Ta3NbTi2N6 (Pm)

This crystal was modelled from Ta3NbMo2N6 (Pm; itself made from TaN by substitution) by replacing Mo by Ti.

How was it computed?
PBE: plane-wave DFT (VASP), gave the structure
SevenNet-0: machine-learned potential, relaxed for itself

Computing times, on virtual CPUs of a shared server
Method | k-points | One run
PBE (VASP) | 6×11×4 | 2.5 min on 4 CPUs
LAK (VASP) | 6×11×4 | 4.9 min on 8 CPUs
SevenNet-0 | n/a | under 1 s on 1 CPU
One run is the wall time to compute the 12-atom cell from scratch, at fixed geometry with those k-points, plus any analysis of its bands, orbitals and charges, which differs between methods.

The density of states is a broadened average over interpolated bands, and can be 20% or more from the value at the Fermi level itself.

Where are the atoms?
Monoclinic, Pm (No. 6), with a = 5.190 Å, b = 2.880 Å, c = 8.989 Å, β = 90.0°
N 1a (0.196, 0, 0.197), 1a (0.606, 0, 0.999), 1a (0.197, 0, 0.804), 1a (0.696, 0, 0.697), 1a (0.108, 0, 0.500), 1a (0.697, 0, 0.304)
Nb 1a (0.000, 0, 0.000)
Ti 1b (0.500, 1/2, 0.833), 1b (0.000, 1/2, 0.333)
Ta 1b (0.500, 1/2, 0.167), 1a (0.500, 0, 0.500), 1b (0.000, 1/2, 0.667)

What does the calculation predict?
Property | Method and value
Formation energy (eV/atom) | PBE gives −1.301, SevenNet-0 gives −1.129
Volume per atom (Å³) | PBE gives 11.20, SevenNet-0 gives 11.21
Bulk modulus (GPa) | SevenNet-0 gives 283
Density of states within 0.4 eV of E_F (states/eV per atom) | PBE gives 0.26

It has no band gap in PBE, and the states at the Fermi level are mainly Ti d and Ta d.

What is known of its stability?
At 0 K, SevenNet-0 finds no imaginary vibration in a supercell of 48 atoms.